Relaxed structures: Ge3Si2C

In Ge3Si2C, a fraction x of the Ge atoms was replaced by Sn. Every composition used one cell of 12 atoms with 6 of these sites, and the atoms and the lattice relaxed.

Ge3Si2C (Imm2), relaxed in r2SCAN:
{"group": "Imm2", "cell": {"a": 3.688, "b": 11.009, "c": 5.206}, "sites": [["C", "2b", 0, 0.5, 0.7326], ["Ge", "2a", 0, 0, 0.4459], ["Ge", "4d", 0, 0.1673, 0.7546], ["Si", "4d", 0, 0.3571, 0.5311]]}

Ge3Si2C (Imm2), relaxed in PBEsol:
{"group": "Imm2", "cell": {"a": 3.676, "b": 10.997, "c": 5.201}, "sites": [["C", "2b", 0, 0.5, 0.7346], ["Ge", "2a", 0, 0, 0.4436], ["Ge", "4d", 0, 0.1673, 0.7537], ["Si", "4d", 0, 0.3576, 0.5322]]}

Ge3Si2C (Imm2), relaxed in r2SCAN+D3(BJ)-ATM:
{"group": "Imm2", "cell": {"a": 3.675, "b": 10.976, "c": 5.189}, "sites": [["C", "2b", 0, 0.5, 0.7331], ["Ge", "2a", 0, 0, 0.446], ["Ge", "4d", 0, 0.1673, 0.7543], ["Si", "4d", 0, 0.3571, 0.5311]]}

Ge3Si2C (Imm2), relaxed in HSE06:
{"group": "Imm2", "cell": {"a": 3.679, "b": 11.005, "c": 5.209}, "sites": [["C", "2b", 0, 0.5, 0.7337], ["Ge", "2a", 0, 0, 0.4445], ["Ge", "4d", 0, 0.1673, 0.7544], ["Si", "4d", 0, 0.3575, 0.5315]]}

SnGe2Si2C (P1), relaxed in PBEsol:
12
Lattice="1.8983 -5.6265 2.6673 -1.892 -5.6294 -2.678 3.791 -0.0072 -5.3458" pbc="T T T"
Si 1.882 -4.014 -5.194
Si 1.812 -7.193 -5.131
C 1.763 -5.582 -4.156
Ge 1.902 -9.269 -3.942
Ge 1.899 -1.982 -3.922
Sn 3.8 -5.62 -2.983
Ge -0.003 -5.545 -3.044
Sn 0.008 -7.517 -1.323
Ge -0.004 -3.786 -1.295
Si 1.91 -4.127 0.095
Si 1.992 -7.285 0.242
C 2.033 -5.655 1.186

SnGe2Si2C (P1), relaxed in HSE06:
12
Lattice="1.8993 -5.63 2.6721 -1.892 -5.6331 -2.6839 3.792 -0.008 -5.3567" pbc="T T T"
Si 1.885 -4.016 -5.205
Si 1.816 -7.202 -5.144
C 1.773 -5.588 -4.166
Ge 1.904 -9.279 -3.947
Ge 1.901 -1.983 -3.924
Ge -0.004 -5.552 -3.051
Sn 3.803 -5.625 -2.981
Sn 0.004 -7.521 -1.325
Ge -0.002 -3.787 -1.3
Si 1.91 -4.124 0.094
Si 1.988 -7.287 0.233
C 2.025 -5.657 1.184

Sn2GeSi2C (Cm), relaxed in r2SCAN:
{"group": "Cm", "cell": {"a": 6.786, "b": 11.66, "c": 3.904, "beta": 125.1}, "sites": [["C", "2a", 0.2683, 0, 0.2687], ["Ge", "2a", 0.0763, 0, 0.5763], ["Si", "4b", 0.4546, 0.1346, 0.4545], ["Sn", "4b", 0.2481, 0.3341, 0.248]]}

Sn2GeSi2C (Cm), relaxed in PBEsol:
{"group": "Cm", "cell": {"a": 6.755, "b": 11.624, "c": 3.877, "beta": 125.03}, "sites": [["C", "2a", 0.2651, 0, 0.2652], ["Ge", "2a", 0.0803, 0, 0.5801], ["Si", "4b", 0.4527, 0.1344, 0.4527], ["Sn", "4b", 0.2496, 0.3345, 0.2496]]}

Sn2GeSi2C (Cm), relaxed in r2SCAN+D3(BJ)-ATM:
{"group": "Cm", "cell": {"a": 6.759, "b": 11.626, "c": 3.89, "beta": 125.11}, "sites": [["C", "2a", 0.2677, 0, 0.2678], ["Ge", "2a", 0.0761, 0, 0.5761], ["Si", "4b", 0.4547, 0.1347, 0.4547], ["Sn", "4b", 0.2484, 0.334, 0.2483]]}

Sn2GeSi2C (Cm), relaxed in HSE06:
{"group": "Cm", "cell": {"a": 6.766, "b": 11.633, "c": 3.883, "beta": 125.0}, "sites": [["C", "2a", 0.267, 0, 0.2676], ["Ge", "2a", 0.0766, 0, 0.5764], ["Si", "4b", 0.4549, 0.1345, 0.4548], ["Sn", "4b", 0.2483, 0.334, 0.2482]]}

Sn5GeSi4C2 (Cm), relaxed in PBEsol:
{"group": "Cm", "cell": {"a": 6.838, "b": 11.729, "c": 6.834, "beta": 109.52}, "sites": [["C", "2a", 0.3401, 0.5, 0.117], ["C", "2a", 0.385, 0, 0.6578], ["Ge", "2a", 0.2124, 0.5, 0.7909], ["Si", "4b", 0.265, 0.3673, 0.2262], ["Si", "4b", 0.2797, 0.136, 0.7294], ["Sn", "2a", 0.2069, 0, 0.2889], ["Sn", "4b", 0.3769, 0.1754, 0.1193], ["Sn", "4b", 0.3812, 0.3365, 0.6228]]}

Sn5GeSi4C2 (Cm), relaxed in HSE06:
{"group": "Cm", "cell": {"a": 6.849, "b": 11.736, "c": 6.847, "beta": 109.61}, "sites": [["C", "2a", 0.3428, 0.5, 0.1204], ["C", "2a", 0.3808, 0, 0.6558], ["Ge", "2a", 0.2125, 0.5, 0.7902], ["Si", "4b", 0.2655, 0.367, 0.2273], ["Si", "4b", 0.277, 0.1362, 0.7302], ["Sn", "2a", 0.2107, 0, 0.2865], ["Sn", "4b", 0.3791, 0.1757, 0.1187], ["Sn", "4b", 0.3801, 0.3361, 0.6222]]}

Sn3Si2C (Cm), relaxed in r2SCAN:
{"group": "Cm", "cell": {"a": 6.98, "b": 11.842, "c": 4.02, "beta": 125.15}, "sites": [["C", "2a", 0.2882, 0, 0.2881], ["Si", "4b", 0.4599, 0.1356, 0.46], ["Sn", "2a", 0.0752, 0, 0.5753], ["Sn", "4b", 0.2334, 0.3266, 0.2334]]}

Sn3Si2C (Cm), relaxed in PBEsol:
{"group": "Cm", "cell": {"a": 6.951, "b": 11.8, "c": 3.997, "beta": 125.11}, "sites": [["C", "2a", 0.2862, 0, 0.2867], ["Si", "4b", 0.4589, 0.1354, 0.4586], ["Sn", "2a", 0.0774, 0, 0.5777], ["Sn", "4b", 0.2343, 0.3267, 0.2342]]}

Sn3Si2C (started in Cm), relaxed in HSE06:
{"group": "Imm2", "cell": {"a": 4.001, "b": 11.809, "c": 5.692}, "sites": [["C", "2b", 0, 0.5, 0.7133], ["Si", "4d", 0, 0.3645, 0.5399], ["Sn", "2a", 0, 0, 0.4243], ["Sn", "4d", 0, 0.1734, 0.7663]]}
